Relaxed structures: BaIn2P2

In BaIn2P2, every Ba atom was replaced by Ca or Sr. Each began in the structure of BaIn2P2, and the atoms and the lattice relaxed within its symmetry.

CaIn2P2 (R-3m), relaxed in LDA (Quantum ESPRESSO):
{"group": "R-3m", "cell": {"a": 3.985, "c": 25.514}, "sites": [["Ca", "3a", 0, 0, 0], ["In", "6c", 0, 0, 0.4465], ["P", "6c", 0, 0, 0.2658]]}

CaIn2P2 (R-3m), held on the lattice of BaIn2P2, relaxed in r2SCAN (VASP):
{"group": "R-3m", "cell": {"a": 4.201, "c": 27.596}, "sites": [["Ca", "3a", 0, 0, 0], ["In", "6c", 0, 0, 0.4466], ["P", "6c", 0, 0, 0.2635]]}

CaIn2P2 (R-3m), held on the lattice of BaIn2P2, relaxed in PBEsol (VASP):
{"group": "R-3m", "cell": {"a": 4.169, "c": 27.17}, "sites": [["Ca", "3a", 0, 0, 0], ["In", "6c", 0, 0, 0.4464], ["P", "6c", 0, 0, 0.2641]]}

CaIn2P2 (R-3m), held on the lattice of BaIn2P2, relaxed in LDA (Quantum ESPRESSO):
{"group": "R-3m", "cell": {"a": 4.134, "c": 26.879}, "sites": [["Ca", "3a", 0, 0, 0], ["In", "6c", 0, 0, 0.4464], ["P", "6c", 0, 0, 0.2643]]}
